Orthorhombic Mg5Hg2SeTe6 from first principles

This crystal was built from Cd5Hg2SeTe6 (Imm2; itself made from CdTe by substitution) by replacing Cd by Mg.

How was it computed?
Our DFT code relaxed the cell in r2SCAN, with our DFT code's soft PAW datasets, plane waves to 500 eV, Gaussian smearing of 0.02 eV. That geometry also served for the hybrid HSE06 (our DFT code). A copy was also relaxed with PBE (our DFT code).

Computing times, on virtual CPUs of a shared Intel Xeon (Granite Rapids) server
Method | k-points | One run
r2SCAN (our DFT code) | 6×6×6 | 3.7 min on 6 CPUs
r2SCAN (VASP) | 6×6×6 | not given
PBE (our DFT code) | 6×6×6 | 3.3 min on 4 CPUs
mBJ (VASP) | 6×6×6 | not given
HSE06 (our DFT code) | 3×3×3 | 4.2 min on 6 CPUs
One run is the wall time to compute the 14-atom cell from scratch, at fixed geometry with those k-points, plus any analysis of its bands, orbitals and charges, which differs between methods.

Spin-orbit coupling is left out of the properties listed below, though the crystal holds Hg and Te.

What does the calculation predict?
Method | Band gap (eV) | Formation energy (eV/atom) | Volume per atom (Å³) | Harmonic-mean electron mass (m_e)
r2SCAN | 1.63 | −0.854 | 33.06 | 0.174
HSE06 | 1.95 | n/a | n/a | n/a
PBE | 1.09 | −0.713 | 33.89 | 0.131

In r2SCAN the gap is nearly direct; the valence edge is mainly Te p. Local-orbital optB88-vdW in the program CP2K has no result, as it failed a test of convergence.

What is known of its stability?
At 0 K, the machine-learned potential PET-MAD-S 1.6+D3(BJ) finds no imaginary vibration in a supercell of 56 atoms.

Where are the atoms?
The crystal is orthorhombic (Imm2). Its primitive cell in extended XYZ format, in Å:
14
Lattice="-4.5545 0 0 0 0 -6.3869 2.2773 -15.9115 3.1934" pbc="T T T"
Se 0 0 -1.613
Mg 0 -2.067 -0.038
Mg 0 -6.772 -0.028
Mg -2.277 -9.14 -3.221
Mg -2.277 -13.845 -3.232
Mg -2.277 0 -2.97
Te -2.277 -2.121 -4.801
Te 0 -4.433 -1.542
Te -2.277 -6.852 -4.826
Te 0 -9.06 -1.632
Te -2.277 -11.478 1.651
Te 0 -13.79 -1.608
Hg -2.277 -4.505 -3.239
Hg 0 -11.406 -0.045